Hf6NiAs2 (P-62m)

Hf6NiAs2 was derived from Ti6NiAs2 (P-62m) by replacing Ti by Hf.

Our DFT code relaxed the cell in PBEsol, with our DFT code's soft PAW datasets, plane waves to 420 eV, Gaussian smearing of 0.1 eV. That geometry also served for r2SCAN (VASP). A copy was also relaxed with the hybrid HSE06 (our DFT code) and the machine-learned potential SevenNet-l3i5.

Computing times, on virtual CPUs of a shared AMD EPYC server
Method | k-points | One run
PBEsol (our DFT code) | 5×5×10 | 84 s on 1 CPU
r2SCAN (VASP) | 5×5×10 | not given
HSE06 (our DFT code) | 5×5×10 | 2.6 min on 12 CPUs
HISS (our DFT code) | 5×5×10 | 2.6 min on 12 CPUs
SevenNet-l3i5 | n/a | under 1 s on 1 CPU
PBEsol+DMFT (w2dynamics) | 12×6×6 | not given
One run is the wall time to compute the 9-atom cell from scratch, at fixed geometry with those k-points, plus any analysis of its bands, orbitals and charges, which differs between methods. DMFT's k-points and times are for primitive cells, which can have fewer atoms, and one run covers its bands and all the iterations of its loop.

The properties listed below are for a state with no moment on Ni. HSE06 tends to make a metal's bands too wide and its moments too large, so a GGA is often nearer to measurement. The density of states is a broadened average over interpolated bands, and can be 20% or more from the value at the Fermi level itself.

data_Hf6NiAs2
_symmetry_space_group_name_H-M 'P-62m'
_symmetry_Int_Tables_number 189
_cell_length_a 7.355
_cell_length_b 7.355
_cell_length_c 3.512
_cell_angle_alpha 90
_cell_angle_beta 90
_cell_angle_gamma 120
loop_
_atom_site_label
_atom_site_fract_x
_atom_site_fract_y
_atom_site_fract_z
Hf1 0 0.4091 0
Hf2 0 0.7513 0.5
Ni1 0 0 0
As1 0.3333 0.6667 0.5

Property | Method and value
Formation energy (eV/atom) | PBEsol gives −0.722, HSE06 gives −0.744, SevenNet-l3i5 gives −0.681
Volume per atom (Å³) | PBEsol gives 18.28, HSE06 gives 18.78, SevenNet-l3i5 gives 18.91
Bulk modulus (GPa) | SevenNet-l3i5 gives 123
Density of states at E_F (states/eV per atom) | PBEsol gives 0.64, HSE06 gives 0.43, r2SCAN gives 0.55

It has no band gap in PBEsol, and the states at the Fermi level are mainly Hf d. It has none in HSE06 or HISS either. Dynamical mean-field theory (PBEsol+DMFT in w2dynamics; U = 8.5 eV and J = 0.93 eV on Ni d; a static U of 2 eV on As p) describes the paramagnet at 600 K. Such results depend on U and J, and some true Mott insulators stay metals. The paramagnet is a Fermi liquid. It has a mass enhancement of 1.0 and no large unscreened d moment.

At 0 K, SevenNet-l3i5 finds no imaginary vibration in a supercell of 18 atoms.